Relaxed structures: Ba2SbSnP

Films of Ba2SbSnP with (010) faces were cut to different thicknesses. Each has the bulk's composition, and bare surfaces. Indices refer to the conventional cell of the ordered crystal (P21/m). The in-plane lattice was held at the bulk's, and all atoms relaxed.

Ba2SbSnP (P21/m), relaxed in r2SCAN (VASP):
{"group": "P2_1/m", "cell": {"a": 7.778, "b": 4.618, "c": 11.247, "beta": 109.25}, "sites": [["Ba", "2e", 0.2186, 0.75, 0.3835], ["Ba", "2e", 0.2265, 0.75, 0.99], ["P", "2e", 0.1714, 0.25, 0.1805], ["Sb", "2e", 0.306, 0.25, 0.6433], ["Sn", "2e", 0.4901, 0.75, 0.7917]]}

The (010) surface of Ba2SbSnP (P21/m), 4.6 Å film, relaxed in HSE06 (VASP):
10
Lattice="11.5361 0.0239 0 -2.6326 7.1591 0 0 0 15.2902" pbc="T T F"
Sn 2.156 3.395 6.068
P 1.576 1.076 6.613
Ba -1.918 5.321 6.755
Sb 7.445 2.313 6.924
Ba 4.74 5.914 6.909
Ba 4.164 1.269 8.381
Sb 1.458 4.87 8.366
Ba 10.822 1.862 8.535
P 7.327 6.107 8.677
Sn 6.747 3.788 9.223

The (010) surface of Ba2SbSnP (P21/m), 4.6 Å film, relaxed in PBEsol (VASP):
10
Lattice="10.8253 0.0003 0 -2.4857 7.3548 0 0 0 15.2902" pbc="T T F"
Sn 2.166 3.355 6.128
P 1.579 1.037 6.706
Ba 4.339 6.114 6.693
Ba -1.74 5.47 6.787
Sb 6.915 2.407 6.917
Sb 1.424 4.948 8.373
Ba 10.08 1.885 8.503
Ba 4.001 1.241 8.597
P 6.76 6.318 8.584
Sn 6.174 4 9.162

The (010) surface of Ba2SbSnP (P21/m), 4.6 Å film, relaxed in r2SCAN (VASP):
10
Lattice="11.2888 0.0155 0 -2.5817 7.3163 0 0 0 15.2902" pbc="T T F"
Sn 2.117 3.423 6.076
P 1.56 1.1 6.656
Ba -1.806 5.45 6.743
Ba 4.601 6.042 6.813
Sb 7.245 2.375 6.908
Sb 1.462 4.957 8.382
Ba 4.106 1.29 8.477
Ba 10.513 1.881 8.548
P 7.147 6.232 8.634
Sn 6.591 3.909 9.214

The (010) surface of Ba2SbSnP (P21/m), 6.9 Å film, relaxed in HSE06 (VASP):
15
Lattice="11.5361 0.0239 0 -2.6326 7.1591 0 0 0 17.5804" pbc="T T F"
Sn 2.692 3.166 6.12
Sb 6.013 2.743 6.358
P 1.615 0.979 6.522
Ba 9.192 5.508 6.552
Ba 4.693 5.952 6.689
Ba 3.939 0.978 8.79
Ba -0.241 1.966 8.79
Sn 7.302 3.545 8.79
Sb 2.115 4.637 8.79
P 7.067 6.254 8.79
Ba 4.693 5.952 10.892
Ba 9.192 5.508 11.028
P 1.615 0.979 11.058
Sb 6.013 2.743 11.222
Sn 2.692 3.166 11.46

The (010) surface of Ba2SbSnP (P21/m), 6.9 Å film, relaxed in PBEsol (VASP):
15
Lattice="10.8253 0.0003 0 -2.4857 7.3548 0 0 0 17.5804" pbc="T T F"
Sn 2.365 3.3 6.169
Sb 5.6 2.86 6.362
P 1.453 1.047 6.563
Ba -1.747 5.565 6.706
Ba 4.401 6.01 6.71
Ba 3.741 1.122 8.79
Ba -0.476 1.867 8.79
Sn 6.891 3.649 8.79
Sb 1.581 4.867 8.79
P 6.718 6.298 8.79
Ba -1.747 5.565 10.874
Ba 4.401 6.01 10.87
P 1.453 1.047 11.018
Sb 5.6 2.86 11.218
Sn 2.365 3.3 11.411

The (010) surface of Ba2SbSnP (P21/m), 6.9 Å film, relaxed in r2SCAN (VASP):
15
Lattice="11.2888 0.0155 0 -2.5817 7.3163 0 0 0 17.5804" pbc="T T F"
Sn 2.507 3.278 6.129
Sb 5.881 2.811 6.357
P 1.527 1.055 6.516
Ba 9.298 5.57 6.626
Ba 4.607 6.015 6.686
Ba 3.871 1.099 8.79
Ba -0.401 1.91 8.79
Sn 7.19 3.612 8.79
Sb 1.791 4.819 8.79
P 6.989 6.296 8.79
Ba 4.607 6.015 10.894
Ba 9.298 5.57 10.954
P 1.527 1.055 11.064
Sb 5.881 2.811 11.223
Sn 2.507 3.278 11.451

The (010) surface of Ba2SbSnP (P21/m), 9.2 Å film, relaxed in HSE06 (VASP):
20
Lattice="11.5361 0.0239 0 -2.6326 7.1591 0 0 0 19.8706" pbc="T T F"
Sn 2.599 3.418 6.212
Sb 5.709 2.696 6.325
P 1.634 1.201 6.653
Ba -1.424 5.51 6.713
Ba 4.848 6.04 6.692
Sn 7.547 3.474 8.354
P 7.399 6.071 8.514
Ba -0.443 1.814 8.827
Sb 1.854 4.897 8.783
Ba 3.841 1.385 8.983
Ba 5.062 5.798 10.888
Ba 9.346 5.369 11.044
Sb 7.05 2.286 11.087
P 1.504 1.112 11.357
Sn 1.356 3.709 11.516
Ba 4.055 1.143 13.179
Ba 10.328 1.673 13.157
P 7.269 5.982 13.218
Sb 3.194 4.487 13.545
Sn 6.305 3.765 13.659

The (010) surface of Ba2SbSnP (P21/m), 9.2 Å film, relaxed in PBEsol (VASP):
20
Lattice="10.8253 0.0003 0 -2.4857 7.3548 0 0 0 19.8706" pbc="T T F"
Sb 5.28 2.837 6.251
Sn 2.223 3.475 6.264
P 1.437 1.19 6.744
Ba -1.275 5.661 6.707
Ba 4.439 6.098 6.703
Sn 7.067 3.621 8.306
P 6.907 6.195 8.526
Ba 10.208 1.803 8.907
Sb 1.634 5.027 8.857
Ba 3.635 1.471 8.98
Ba 4.705 5.884 10.891
Sb 6.705 2.328 11.013
Ba -1.868 5.552 10.964
P 1.433 1.16 11.345
Sn 1.272 3.734 11.564
P 6.902 6.165 13.127
Ba 3.901 1.257 13.167
Ba 9.615 1.694 13.163
Sn 6.117 3.88 13.607
Sb 3.06 4.518 13.619

The (010) surface of Ba2SbSnP (P21/m), 9.2 Å film, relaxed in r2SCAN (VASP):
20
Lattice="11.2888 0.0155 0 -2.5817 7.3163 0 0 0 19.8706" pbc="T T F"
Sn 2.422 3.484 6.214
Sb 5.55 2.787 6.269
P 1.536 1.235 6.67
Ba -1.329 5.645 6.675
Ba 4.689 6.125 6.666
Sn 7.393 3.577 8.296
P 7.228 6.167 8.502
Sb 1.759 5.013 8.826
Ba -0.55 1.816 8.857
Ba 3.77 1.451 8.975
Ba 4.937 5.88 10.895
Sb 6.948 2.319 11.045
Ba 9.258 5.516 11.013
P 1.479 1.164 11.369
Sn 1.314 3.755 11.575
Ba 4.018 1.207 13.205
Ba 10.036 1.687 13.196
P 7.172 6.097 13.2
Sb 3.157 4.545 13.602
Sn 6.285 3.848 13.656
